Ga4AlBP4Sb2 (Cm)

This crystal was built from Ga2BAs2Sb (Imm2; itself made from GaAs by substitution) by replacing 50% of the B by Al in an ordered pattern, then replacing As by P.

How was it computed?
We optimised the atoms and lattice with plane-wave r2SCAN in our DFT code, keeping the symmetry. We then ran the hybrid HSE06 (our DFT code) on the result. For comparison we relaxed it with PBEsol (our DFT code).

Computing times, on virtual CPUs of a shared AMD EPYC server
Method | k-points | One run
r2SCAN (our DFT code) | 5×5×5 | 2.5 min on 1 CPU
r2SCAN (VASP) | 5×5×5 | not given
PBEsol (our DFT code) | 5×5×5 | 1.7 min on 1 CPU
r2SCAN+SOC (our DFT code) | 5×5×5 | 3.8 min on 2 CPUs
HSE06 (our DFT code) | 5×5×5 | 2 min on 6 CPUs
HSEsol (our DFT code) | 5×5×5 | 2 min on 6 CPUs
One run is the wall time to compute the 12-atom cell from scratch, at fixed geometry with those k-points, plus any analysis of its bands, orbitals and charges, which differs between methods.

Spin-orbit coupling is left out of the properties listed below, though the crystal holds Sb. The formation energy's elemental references include orthorhombic P.

Where are the atoms?
data_Ga4AlBP4Sb2
_symmetry_space_group_name_H-M 'Cm'
_symmetry_Int_Tables_number 8
_cell_length_a 6.79
_cell_length_b 11.661
_cell_length_c 6.788
_cell_angle_alpha 90
_cell_angle_beta 109.11
_cell_angle_gamma 90
loop_
_atom_site_label
_atom_site_fract_x
_atom_site_fract_y
_atom_site_fract_z
Al1 0.0196 0 0.9803
B1 0.5185 0 0.4794
Ga1 0.4918 0.1721 0.0115
Ga2 0.4887 0.3186 0.5093
P1 0.1118 0.3516 0.384
P2 0.1264 0.1729 0.8785
Sb1 0.6173 0 0.8384
Sb2 0.1573 0 0.385

What does the calculation predict?
Property | r2SCAN | HSE06 | PBEsol
Band gap (eV) | 1.09 | 1.49 | 0.76
Formation energy (eV/atom) | −0.312 | n/a | −0.213
Volume per atom (Å³) | 21.16 | n/a | 20.94
Harmonic-mean electron mass (m_e) | 0.283 | n/a | 0.264
Harmonic-mean hole mass (m_e) | 0.20 | 0.21 | 0.18

In r2SCAN the gap is indirect; the valence edge is mainly Sb p and P p.

What is known of its stability?
At 0 K, the machine-learned potential SevenNet-l3i5 finds no imaginary vibration at the zone centre.